Magnetic moments of MgMnCr4O8 (I-4m2)

The starting structure is that of MgMn5O8 (I-4m2), with the Mn on one of its sites replaced by Cr.

Method
VASP relaxed the atoms and the lattice in PBE+U, with PBE PAW potentials (O, Mg, Cr_pv, Mn_pv), a 520 eV cutoff, Gaussian smearing of 0.05 eV, U = 3.7 eV on Cr d, U = 3.9 eV on Mn d and 5×5×5 k-points along the computed cell's own vectors. r2SCAN was run once at that geometry, with no U, from the same starting spins. Its potential for Cr has the 3p shell in the core. The spins are collinear and spin–orbit coupling is left out, so no moment has an orbital part. An atom's moment is the part within a sphere round it, so the atoms' moments needn't add up to the cell's. In a test, such moments on V to Ni lay typically 0.2 to 0.4 μB from measured ordered moments. In a test, a search of spin orders like the one below ended with antiparallel spins for three in four known antiferromagnets, and with parallel ones for seven in eight ferromagnets.

Computing times, on virtual CPUs of a shared server
Method | k-points | Work | Runs | Total CPU time
PBE+U (VASP) | 5×5×5 | 1 cell of 14 atoms, relaxed | 7 | 33 min
r2SCAN (VASP) | 5×5×5 | 1 cell of 14 atoms, fixed geometry | 1 | 16 min
A total includes any relaxation, mostly from another method's geometry, and further runs for band edges, spin states, other properties or references, whose cells and meshes can differ.

The relaxed crystal lies within 0.1 Å of the higher symmetry F-43m. In a test of crystals so near a higher symmetry, about one in twenty had stopped over 1 meV per atom short of its minimum. The PBE+U formation energy is against the pure elements, each relaxed by the same method but with no U on Cr or Mn. It includes the fitted corrections of Wang et al. (2021) that the Materials Project uses: −0.687 eV for each O, −1.999 eV for each Cr and −1.668 eV for each Mn. In a test on known compounds, such values lay typically 0.05 eV per atom from measured enthalpies, and over 0.18 in one case of ten. It doesn't show whether the crystal is stable against other compounds.

Results
Property | Method and value
Net spin moment of the 14-atom cell | PBE+U gives 5.00 μB, r2SCAN gives 5.00 μB
Formation energy | PBE+U gives −2.480 eV/atom
Volume | PBE+U gives 11.09 Å³ per atom

In PBE+U the state given has antiparallel spins that don't cancel, and a gap at the computed k-points. Its spins started with sizes of 4 μB on Cr and 5 μB on Mn. The crystal was first relaxed from a start with parallel spins, and two other patterns of signs were then tried at that geometry. The lower lay 7 meV per atom of Cr or Mn below the first state, so it was relaxed in its turn and is the one given. The first had parallel spins, with a net moment of 17.00 μB for this cell. So small a difference leaves the true order open. The relaxation kept the symmetry of the atoms and their starting spins. Any distortions of under 0.02 Å were then averaged out.

Structure
The crystal is tetragonal (I-4m2). Its 14-atom cell in POSCAR format:
MgMnCr4O8
1.0
-3.0247 3.0247 4.244
3.0247 -3.0247 4.244
3.0247 3.0247 -4.244
O Mg Cr Mn
8 1 4 1
Direct
0.8426 0.6155 0.2271
0.8588 0.1374 0.7214
0.8626 0.1412 0.2786
0.8626 0.584 0.7214
0.3845 0.1574 0.7729
0.3845 0.6116 0.2271
0.3884 0.6155 0.7729
0.416 0.1374 0.2786
0.25 0.75 0.5
0.1258 0.3754 0.7505
0.6249 0.3754 0.2495
0.6246 0.3751 0.7505
0.6246 0.8742 0.2495
0 0 0

Spin moments in μB, in the same order of atoms:
PBE+U: 0.01 0.02 0.00 0.00 −0.01 −0.01 0.01 0.02 0.00 2.96 2.96 −2.90 −2.90 4.56
r2SCAN: 0.00 0.02 0.02 0.02 0.00 0.00 0.00 0.02 0.00 2.91 2.91 −2.83 −2.83 4.44